Trigonal PdAu6CuIn2 from first principles

This crystal was derived from PdAu6AgIn2 (P3m1; itself made from Au3In2 by substitution) by replacing Ag by Cu.

The DFT code relaxed the cell in PBE, with the DFT code's soft PAW datasets, plane waves to 420 eV, Gaussian smearing of 0.1 eV. A copy was also relaxed with the machine-learned potential MACE-MPA-0.

Computing times, on virtual CPUs of a shared Intel Xeon (Granite Rapids) server
Method | k-points | One run
PBE | 8×8×3 | 2 min on 1 CPU
r2SCAN | 8×8×3 | 1.7 min on 1 CPU
MACE-MPA-0 | n/a | under 1 s on 1 CPU
One run is the wall time to compute the 10-atom cell from scratch, at fixed geometry with those k-points, plus any analysis of its bands, orbitals and charges, which differs between methods.

A machine-learned potential finds that this structure, once disturbed, distorts and gains at least 90 meV per atom. The density of states is a broadened average over interpolated bands, and can be 20% or more from the value at the Fermi level itself. In a related crystal, the density of states at E_F still moved on a denser k-mesh.

data_PdAu6CuIn2
_symmetry_space_group_name_H-M 'P3m1'
_symmetry_Int_Tables_number 156
_cell_length_a 4.537
_cell_length_b 4.537
_cell_length_c 11.294
_cell_angle_alpha 90
_cell_angle_beta 90
_cell_angle_gamma 120
loop_
_atom_site_label
_atom_site_fract_x
_atom_site_fract_y
_atom_site_fract_z
Pd1 0.3333 0.6667 0.1737
Cu1 0.3333 0.6667 0.6649
In1 0 0 0.3163
In2 0 0 0.8202
Au1 0.3333 0.6667 0.4209
Au2 0 0 0.078
Au3 0.6667 0.3333 0.0131
Au4 0.3333 0.6667 0.9069
Au5 0 0 0.5849
Au6 0.6667 0.3333 0.5211

Property | PBE | MACE-MPA-0
Formation energy (eV/atom) | −0.054 | −0.054
Volume per atom (Å³) | 20.13 | 20.36
Density of states at E_F (states/eV per atom) | 0.35 | n/a

It has no band gap in PBE.

At 0 K, MACE-MPA-0 finds a vibration that is very soft or unstable.